Relaxed structures: BaCuSnO4

Hydrostatic pressure was applied to BaCuSnO4. The atoms and the lattice relaxed at each pressure.

BaCuSnO4 (I4mm), at 2.5 GPa, relaxed in PBEsol (VASP):
{"group": "I4mm", "cell": {"a": 3.8, "c": 12.905}, "sites": [["Ba", "2a", 0, 0, 0.6446], ["Cu", "2a", 0, 0, 0.9832], ["O", "4b", 0, 0.5, 0.2795], ["O", "4b", 0, 0.5, 0.4797], ["Sn", "2a", 0, 0, 0.354]]}

BaCuSnO4 (I4mm), at 5 GPa, relaxed in PBEsol (VASP):
{"group": "I4mm", "cell": {"a": 3.783, "c": 12.802}, "sites": [["Ba", "2a", 0, 0, 0.6441], ["Cu", "2a", 0, 0, 0.9836], ["O", "4b", 0, 0.5, 0.2793], ["O", "4b", 0, 0.5, 0.4798], ["Sn", "2a", 0, 0, 0.3541]]}

BaCuSnO4 (I4mm), at 10 GPa, relaxed in PBEsol (VASP):
{"group": "I4mm", "cell": {"a": 3.751, "c": 12.623}, "sites": [["Ba", "2a", 0, 0, 0.6434], ["Cu", "2a", 0, 0, 0.9843], ["O", "4b", 0, 0.5, 0.279], ["O", "4b", 0, 0.5, 0.48], ["Sn", "2a", 0, 0, 0.3544]]}
